Relaxed structures: LuCu2In

Films of LuCu2In with (110) faces were cut to different thicknesses. Each has the bulk's composition, and bare surfaces. The in-plane lattice was held at the bulk's, and all atoms relaxed.

The (110) surface of LuCu2In (Fm-3m), 4.6 Å film, relaxed in PBE (VASP):
8
Lattice="4.641 0 0 0 6.5633 0 0 0 15.3203" pbc="T T F"
Lu 2.32 0 6.389
In 2.32 3.282 6.544
Cu 0 1.799 6.58
Cu 0 4.764 6.58
Cu 2.32 1.483 8.74
Cu 2.32 5.081 8.74
In 0 0 8.776
Lu 0 3.282 8.931

The (110) surface of LuCu2In (Fm-3m), 7.0 Å film, relaxed in PBE (VASP):
12
Lattice="4.641 0 0 0 6.5633 0 0 0 17.6406" pbc="T T F"
Lu 2.32 0 6.468
Cu 0 1.734 6.497
In 2.32 3.282 6.496
Cu 0 4.83 6.497
In 0 0 8.82
Cu 2.32 1.544 8.82
Lu 0 3.282 8.82
Cu 2.32 5.019 8.82
Cu 0 1.734 11.143
In 2.32 3.282 11.144
Cu 0 4.83 11.143
Lu 2.32 0 11.172

The (110) surface of LuCu2In (Fm-3m), 9.3 Å film, relaxed in PBE (VASP):
16
Lattice="4.641 0 0 0 6.5633 0 0 0 19.9609" pbc="T T F"
Lu 2.32 0 6.37
In 2.32 3.282 6.373
Cu 0 1.767 6.6
Cu 0 4.796 6.6
Cu 2.32 1.626 8.66
Cu 2.32 4.937 8.66
In 0 0 8.807
Lu 0 3.282 8.953
Lu 2.32 0 11.008
In 2.32 3.282 11.154
Cu 0 1.656 11.301
Cu 0 4.908 11.301
Cu 2.32 1.515 13.361
Cu 2.32 5.049 13.361
In 0 0 13.588
Lu 0 3.282 13.591
